Orthorhombic Ir3Mg from first principles

This crystal was built from Ir3Zn (Cmmm) by replacing Zn by Mg.

How was it computed?
Our DFT code relaxed the cell in r2SCAN, with our DFT code's soft PAW datasets, plane waves to 500 eV, Gaussian smearing of 0.1 eV. A copy was also relaxed with the hybrid HSE06 (our DFT code).

Computing times, on virtual CPUs of a shared AMD EPYC server
Method | k-points | One run
r2SCAN (our DFT code) | 8×8×13 | 55 s on 1 CPU
mBEEF (VASP) | 8×8×13 | not given
r2SCAN+SOC (our DFT code) | 8×8×13 | 1.8 min on 1 CPU
HSE06 (our DFT code) | 7×7×11 | 44 s on 4 CPUs
HSE12 (our DFT code) | 7×7×11 | 48 s on 4 CPUs
One run is the wall time to compute the 4-atom cell from scratch, at fixed geometry with those k-points, plus any analysis of its bands, orbitals and charges, which differs between methods.

The plasma energy is the unscreened one, from the bands' slopes on the Fermi surface, which was sampled on a fine grid of its own, and not on the k-mesh. It is not the plasmon's energy, which is shifted by transitions between bands. Among metals that have been measured, Drude fits to optical data mostly come within 10% of such values for simple and noble metals. They are up to about 40% lower for transition metals and their compounds, and lower still for strongly correlated ones. The mean over directions is a root mean square. Spin-orbit coupling can matter with Ir: in tests on metals with 5d elements, it lowered the plasma energy by 5% typically and 17% at most. The resistivity is only the part that phonons cause in a perfect, ordered crystal, by the Boltzmann equation with harmonic phonons and no thermal expansion. In tests, half of 74 compounds measured 1.1 to 2 times r2SCAN's value, or 1.2 to 2.1 times PBEsol's, in part from their defects. A quarter measured more, carbides often several times as much, and a few about a third less than was computed. Spin-orbit coupling is left out, and can matter with Ir: in tests with Ta, W, Re, Ir and Pt, leaving it out put the resistivity 4 to 36% low. The mean over directions is the inverse of the mean conductivity, and is near a polycrystal's value. HSE06 tends to make a metal's bands too wide and its moments too large, so a GGA is often nearer to measurement.

Where are the atoms?
The crystal is orthorhombic (Cmmm). Its primitive cell in POSCAR format:
Ir3Mg
1.0
2.731 -3.859 0
2.731 3.859 0
0 0 2.7349
Mg Ir
1 3
Direct
0.5 0.5 0
0 0 0
0 0.5 0.5
0.5 0 0.5

What does the calculation predict?
Method | Formation energy (eV/atom) | Volume per atom (Å³) | Resistivity from phonons at 300 K (mean over directions), in μΩ cm | Drude plasma energy (mean over directions), in eV
r2SCAN | −0.211 | 14.41 | 16.0 | 7.12
HSE06 | −0.237 | 14.23 | n/a | n/a

It has no band gap in r2SCAN, and the states at the Fermi level are mainly Ir d. It has none in HSE06 or HSE12 either.

What is known of its stability?
At 0 K, r2SCAN finds no imaginary vibration in a supercell of 180 atoms.